Relaxed structures: Tl2PbHfSe4

One point defect at a time was put into Tl2PbHfSe4: Pb vacancy; Tl-on-Pb antisite; Hf interstitial. The perfect cell has 32 atoms. Its lattice was held, and the atoms relaxed.

Tl2PbHfSe4 (C2/c), relaxed in r2SCAN:
{"group": "C2/c", "cell": {"a": 16.075, "b": 8.551, "c": 7.056, "beta": 109.0}, "sites": [["Hf", "4e", 0, 0.3766, 0.25], ["Pb", "4e", 0, 0.1237, 0.75], ["Se", "8f", 0.0976, 0.3977, 0.0032], ["Se", "8f", 0.1075, 0.1586, 0.4648], ["Tl", "8f", 0.2491, 0.1275, 0.232]]}

Tl2PbHfSe4 (C2/c), relaxed in PBEsol:
{"group": "C2/c", "cell": {"a": 15.77, "b": 8.431, "c": 6.963, "beta": 109.07}, "sites": [["Hf", "4e", 0, 0.3774, 0.25], ["Pb", "4e", 0, 0.1235, 0.75], ["Se", "8f", 0.1, 0.3974, 0.0044], ["Se", "8f", 0.1092, 0.1571, 0.4664], ["Tl", "8f", 0.248, 0.1272, 0.2298]]}

A neutral Pb vacancy in Tl2PbHfSe4 (C2/c), 32-atom cell, relaxed in r2SCAN:
{"group": "C2", "cell": {"a": 16.075, "b": 8.551, "c": 14.111, "beta": 109.0}, "sites": [["Hf", "2a", 0, 0.3738, 0], ["Hf", "2b", 0, 0.3863, 0.5], ["Hf", "4c", 0.0022, 0.6277, 0.2539], ["Pb", "2a", 0, 0.8787, 0], ["Pb", "4c", 0.0032, 0.1143, 0.2593], ["Se", "4c", 0.0951, 0.3974, 0.8738], ["Se", "4c", 0.097, 0.6066, 0.6262], ["Se", "4c", 0.0971, 0.6009, 0.1252], ["Se", "4c", 0.0987, 0.4009, 0.3772], ["Se", "4c", 0.103, 0.158, 0.6015], ["Se", "4c", 0.1065, 0.8436, 0.8565], ["Se", "4c", 0.1085, 0.1582, 0.109], ["Se", "4c", 0.1125, 0.8395, 0.3556], ["Tl", "4c", 0.2359, 0.3656, 0.7402], ["Tl", "4c", 0.2433, 0.8751, 0.7377], ["Tl", "4c", 0.2489, 0.1261, 0.9936], ["Tl", "4c", 0.2499, 0.1283, 0.4915]]}

A neutral Pb vacancy in Tl2PbHfSe4 (C2/c), 32-atom cell, relaxed in PBEsol:
{"group": "C2", "cell": {"a": 15.77, "b": 8.431, "c": 13.927, "beta": 109.07}, "sites": [["Hf", "2a", 0, 0.3749, 0], ["Hf", "2b", 0, 0.3863, 0.5], ["Hf", "4c", 0.0016, 0.6272, 0.2545], ["Pb", "2a", 0, 0.8791, 0], ["Pb", "4c", 0.0021, 0.1156, 0.2585], ["Se", "4c", 0.0977, 0.3973, 0.8745], ["Se", "4c", 0.0993, 0.6021, 0.1264], ["Se", "4c", 0.0998, 0.6071, 0.6263], ["Se", "4c", 0.1009, 0.3994, 0.3773], ["Se", "4c", 0.1047, 0.1559, 0.602], ["Se", "4c", 0.1087, 0.8442, 0.858], ["Se", "4c", 0.11, 0.1578, 0.1105], ["Se", "4c", 0.1128, 0.841, 0.3583], ["Tl", "4c", 0.2396, 0.3652, 0.7423], ["Tl", "4c", 0.2426, 0.8763, 0.7368], ["Tl", "4c", 0.2477, 0.1258, 0.9925], ["Tl", "4c", 0.2483, 0.1265, 0.4909]]}

A neutral Tl-on-Pb antisite in Tl2PbHfSe4 (C2/c), 32-atom cell, relaxed in r2SCAN:
32
Lattice="0 -8.5511 0 -8.0374 4.2755 -0.0035 4.5988 0 -13.3407" pbc="T T T"
Se -1.868 -0.876 -13.323
Se 2.79 -7.157 -13.112
Tl 0.033 -3.191 -11.786
Hf 4.024 -5.283 -11.673
Tl 4.024 -1.011 -11.673
Tl -0.023 1.084 -11.564
Se -2.78 -2.882 -10.238
Se 1.879 -5.152 -10.026
Se -3.035 0.873 -9.988
Se 1.6 -1.374 -9.751
Tl -1.142 -5.357 -8.484
Pb 2.87 -7.517 -8.366
Hf 2.846 -3.231 -8.332
Tl -1.174 -1.09 -8.211
Se -3.935 2.912 -6.915
Se 0.726 -3.407 -6.68
Se -4.187 -0.888 -6.66
Se 0.492 -7.191 -6.447
Tl -2.276 -3.194 -5.108
Hf 1.725 -5.34 -5.003
Pb 1.725 -1.05 -5.003
Tl -2.312 1.082 -4.901
Se -5.08 -2.915 -3.562
Se -0.402 -5.164 -3.349
Se -5.314 0.868 -3.329
Se -0.653 -1.364 -3.094
Tl -3.415 -5.366 -1.798
Hf -7.434 1.045 -1.677
Pb -7.459 -3.241 -1.643
Tl -3.447 -1.082 -1.525
Se -6.189 2.901 -0.258
Se -1.553 -3.402 -0.021

A neutral Tl-on-Pb antisite in Tl2PbHfSe4 (C2/c), 32-atom cell, relaxed in PBEsol:
32
Lattice="0 -8.4308 0 -7.8849 4.2154 0.0098 4.5335 0 -13.168" pbc="T T T"
Se -1.776 -0.869 -13.134
Se 2.728 -7.063 -12.95
Tl 0.041 -3.152 -11.635
Hf 3.967 -5.21 -11.522
Tl 3.967 -1.004 -11.522
Tl 0.008 1.063 -11.399
Se -2.679 -2.848 -10.084
Se 1.824 -5.085 -9.9
Se -2.929 0.866 -9.832
Se 1.559 -1.343 -9.628
Tl -1.123 -5.273 -8.378
Pb 2.835 -7.416 -8.263
Hf 2.806 -3.187 -8.227
Tl -1.139 -1.069 -8.093
Se -3.825 2.884 -6.799
Se 0.687 -3.357 -6.594
Se -4.064 -0.88 -6.557
Se 0.474 -7.101 -6.378
Tl -2.24 -3.156 -5.041
Hf 1.7 -5.26 -4.938
Pb 1.7 -1.031 -4.938
Tl -2.244 1.06 -4.825
Se -4.959 -2.886 -3.488
Se -0.421 -5.095 -3.309
Se -5.172 0.859 -3.272
Se -0.66 -1.331 -3.067
Tl -3.345 -5.284 -1.774
Pb -7.32 -3.201 -1.603
Hf -7.291 1.028 -1.639
Tl -3.362 -1.058 -1.488
Se -6.044 2.872 -0.238
Se -1.555 -3.35 -0.034

A neutral Hf interstitial in Tl2PbHfSe4 (C2/c), 32-atom cell, relaxed in r2SCAN:
33
Lattice="0 -8.5511 0 -8.0374 4.2755 -0.0035 4.5988 0 -13.3407" pbc="T T T"
Se 3.056 -3.47 -13.277
Se -1.809 -0.917 -13.231
Se 2.838 -7.186 -13.133
Tl 0.089 -3.193 -11.778
Hf -3.95 -1.071 -11.657
Pb -3.948 3.217 -11.675
Tl 0.06 1.029 -11.504
Se -2.729 -2.941 -10.249
Se 1.925 -5.199 -10.056
Se -2.96 0.873 -10.01
Se 1.76 -1.369 -9.801
Tl -1.06 -5.291 -8.599
Hf 2.908 -3.329 -8.459
Pb -5.086 -3.17 -8.329
Tl -1.15 -1.062 -8.249
Se -3.899 2.924 -6.966
Se 0.81 -3.469 -6.873
Se 0.557 -6.985 -6.661
Se -4.034 -0.844 -6.669
Hf 1.799 -5.249 -5.22
Pb 0.29 -0.963 -5.154
Tl -2.061 -3.221 -5.014
Tl -2.086 1.212 -4.659
Hf -4.586 3.242 -4.554
Se -5.102 -2.934 -3.647
Se -5.352 1.008 -3.392
Se -0.118 -5.165 -3.289
Se -0.822 -1.423 -2.557
Tl -3.08 -5.338 -1.782
Pb -7.364 -3.34 -1.588
Tl -3.62 -1.022 -1.48
Hf -7.393 1.004 -1.5
Se -6.024 2.856 -0.201

A neutral Hf interstitial in Tl2PbHfSe4 (C2/c), 32-atom cell, relaxed in PBEsol:
33
Lattice="0 -8.4308 0 -7.8849 4.2154 0.0098 4.5335 0 -13.168" pbc="T T T"
Se 2.922 -3.404 -13.135
Se 2.772 -7.081 -12.984
Se -1.718 -0.879 -13.02
Tl 0.078 -3.138 -11.588
Hf -3.872 -1.01 -11.498
Pb -3.87 3.179 -11.528
Tl 0.111 1.011 -11.328
Se -2.685 -2.902 -10.102
Se 1.864 -5.124 -9.923
Se -2.851 0.874 -9.877
Se 1.722 -1.329 -9.645
Tl -1.07 -5.228 -8.549
Hf -4.997 0.919 -8.328
Pb -4.985 -3.122 -8.18
Tl -1.114 -1.059 -8.149
Se -3.754 2.885 -6.87
Se 0.745 -3.442 -6.821
Se 0.487 -6.872 -6.559
Se -3.905 -0.825 -6.537
Pb 0.455 -0.999 -5.161
Hf -6.118 -0.936 -5.109
Tl -1.972 -3.162 -4.912
Tl -2.018 1.081 -4.673
Hf -4.399 -5.251 -4.45
Se -5.02 -2.906 -3.609
Se -5.261 0.996 -3.32
Se -0.147 -5.112 -3.214
Se -0.793 -1.336 -2.575
Tl -3.04 -5.293 -1.747
Pb -7.193 -3.272 -1.501
Tl -3.565 -1.029 -1.471
Hf -7.285 1.004 -1.443
Se -5.876 2.828 -0.161
